Relaxed structures: YScCu

In YScCu, every Sc atom was replaced by Ti, Zr or Hf. Each began in the structure of YScCu, and the atoms and the lattice relaxed within its symmetry.

YScCu (P4/nmm), relaxed in r2SCAN+D3(BJ) (our DFT code):
{"group": "P4/nmm", "origin": 2, "cell": {"a": 4.457, "c": 6.703}, "sites": [["Cu", "2c", 0.25, 0.25, 0.2193], ["Sc", "2a", 0.25, 0.75, 0], ["Y", "2c", 0.25, 0.25, 0.6212]]}

YScCu (P4/nmm), relaxed in HSE06 (our DFT code):
{"group": "P4/nmm", "origin": 2, "cell": {"a": 4.503, "c": 6.848}, "sites": [["Cu", "2c", 0.25, 0.25, 0.2202], ["Sc", "2a", 0.25, 0.75, 0], ["Y", "2c", 0.25, 0.25, 0.6216]]}

YScCu (P4/nmm), relaxed in optB88-vdW (CP2K):
{"group": "P4/nmm", "origin": 2, "cell": {"a": 4.466, "c": 6.791}, "sites": [["Cu", "2c", 0.25, 0.25, 0.2226], ["Sc", "2a", 0.25, 0.75, 0], ["Y", "2c", 0.25, 0.25, 0.624]]}

YTiCu (P4/nmm), relaxed in PBEsol (our DFT code):
{"group": "P4/nmm", "origin": 2, "cell": {"a": 4.249, "c": 6.496}, "sites": [["Cu", "2c", 0.25, 0.25, 0.215], ["Ti", "2a", 0.25, 0.75, 0], ["Y", "2c", 0.25, 0.25, 0.6352]]}

YTiCu (P4/nmm), relaxed in r2SCAN+D3(BJ) (our DFT code):
{"group": "P4/nmm", "origin": 2, "cell": {"a": 4.297, "c": 6.429}, "sites": [["Cu", "2c", 0.25, 0.25, 0.2084], ["Ti", "2a", 0.25, 0.75, 0], ["Y", "2c", 0.25, 0.25, 0.6317]]}

YTiCu (P4/nmm), relaxed in HSE06 (our DFT code):
{"group": "P4/nmm", "origin": 2, "cell": {"a": 4.336, "c": 6.492}, "sites": [["Cu", "2c", 0.25, 0.25, 0.2082], ["Ti", "2a", 0.25, 0.75, 0], ["Y", "2c", 0.25, 0.25, 0.6326]]}

YZrCu (P4/nmm), relaxed in PBEsol (our DFT code):
{"group": "P4/nmm", "origin": 2, "cell": {"a": 4.388, "c": 6.773}, "sites": [["Cu", "2c", 0.25, 0.25, 0.234], ["Y", "2c", 0.25, 0.25, 0.6299], ["Zr", "2a", 0.25, 0.75, 0]]}

YZrCu (P4/nmm), relaxed in r2SCAN+D3(BJ) (our DFT code):
{"group": "P4/nmm", "origin": 2, "cell": {"a": 4.45, "c": 6.717}, "sites": [["Cu", "2c", 0.25, 0.25, 0.2281], ["Y", "2c", 0.25, 0.25, 0.6261], ["Zr", "2a", 0.25, 0.75, 0]]}

YZrCu (P4/nmm), relaxed in HSE06 (our DFT code):
{"group": "P4/nmm", "origin": 2, "cell": {"a": 4.505, "c": 6.757}, "sites": [["Cu", "2c", 0.25, 0.25, 0.2261], ["Y", "2c", 0.25, 0.25, 0.6273], ["Zr", "2a", 0.25, 0.75, 0]]}

YHfCu (P4/nmm), relaxed in PBEsol (our DFT code):
{"group": "P4/nmm", "origin": 2, "cell": {"a": 4.388, "c": 6.69}, "sites": [["Cu", "2c", 0.25, 0.25, 0.227], ["Hf", "2a", 0.25, 0.75, 0], ["Y", "2c", 0.25, 0.25, 0.6292]]}

YHfCu (P4/nmm), relaxed in r2SCAN+D3(BJ) (our DFT code):
{"group": "P4/nmm", "origin": 2, "cell": {"a": 4.443, "c": 6.629}, "sites": [["Cu", "2c", 0.25, 0.25, 0.2205], ["Hf", "2a", 0.25, 0.75, 0], ["Y", "2c", 0.25, 0.25, 0.6255]]}

YHfCu (P4/nmm), relaxed in HSE06 (our DFT code):
{"group": "P4/nmm", "origin": 2, "cell": {"a": 4.503, "c": 6.678}, "sites": [["Cu", "2c", 0.25, 0.25, 0.2197], ["Hf", "2a", 0.25, 0.75, 0], ["Y", "2c", 0.25, 0.25, 0.626]]}

YHfCu (P4/nmm), relaxed in optB88-vdW (CP2K):
{"group": "P4/nmm", "origin": 2, "cell": {"a": 4.432, "c": 6.767}, "sites": [["Cu", "2c", 0.25, 0.25, 0.2303], ["Hf", "2a", 0.25, 0.75, 0], ["Y", "2c", 0.25, 0.25, 0.6302]]}

YTiCu (P4/nmm), held on the lattice of YScCu, spin-polarized, relaxed in r2SCAN (our DFT code):
{"group": "P4/nmm", "origin": 2, "cell": {"a": 4.494, "c": 6.737}, "sites": [["Cu", "2c", 0.25, 0.25, 0.2023], ["Ti", "2a", 0.25, 0.75, 0], ["Y", "2c", 0.25, 0.25, 0.6366]]}

YTiCu (P4/nmm), held on the lattice of YScCu, spin-polarized, relaxed in PBEsol (our DFT code):
{"group": "P4/nmm", "origin": 2, "cell": {"a": 4.426, "c": 6.684}, "sites": [["Cu", "2c", 0.25, 0.25, 0.2047], ["Ti", "2a", 0.25, 0.75, 0], ["Y", "2c", 0.25, 0.25, 0.6376]]}

YTiCu (P4/nmm), held on the lattice of YScCu, spin-polarized, relaxed in r2SCAN+D3(BJ) (our DFT code):
{"group": "P4/nmm", "origin": 2, "cell": {"a": 4.457, "c": 6.703}, "sites": [["Cu", "2c", 0.25, 0.25, 0.2043], ["Ti", "2a", 0.25, 0.75, 0], ["Y", "2c", 0.25, 0.25, 0.636]]}

YTiCu (P4/nmm), held on the lattice of YScCu, spin-polarized, relaxed in HSE06 (our DFT code):
{"group": "P4/nmm", "origin": 2, "cell": {"a": 4.503, "c": 6.848}, "sites": [["Cu", "2c", 0.25, 0.25, 0.2073], ["Ti", "2a", 0.25, 0.75, 0], ["Y", "2c", 0.25, 0.25, 0.6397]]}
